Relaxed structures: Co3Sn2S2

In Co3Sn2S2, every S atom was replaced by Se or Te. Each began in the structure of Co3Sn2S2, and the atoms and the lattice relaxed within its symmetry.

Co3Sn2Se2 (R-3m), held on the lattice of Co3Sn2S2, spin-polarized, relaxed in PBEsol (VASP):
{"group": "R-3m", "cell": {"a": 5.289, "c": 12.985}, "sites": [["Co", "9d", 0, 0.5, 0.5], ["Se", "6c", 0, 0, 0.2906], ["Sn", "3a", 0, 0, 0], ["Sn", "3b", 0, 0, 0.5]]}
